Relaxed structures: YAsO4

In YAsO4, every As atom was replaced by P or Bi. Each began in the structure of YAsO4, and the atoms and the lattice relaxed within its symmetry.

YPO4 (I41/amd), held on the lattice of YAsO4, relaxed in PBE (VASP):
{"group": "I4_1/amd", "origin": 2, "cell": {"a": 7.15, "c": 6.36}, "sites": [["O", "16h", 0, 0.0799, 0.7172], ["P", "4a", 0, 0.25, 0.875], ["Y", "4b", 0, 0.25, 0.375]]}
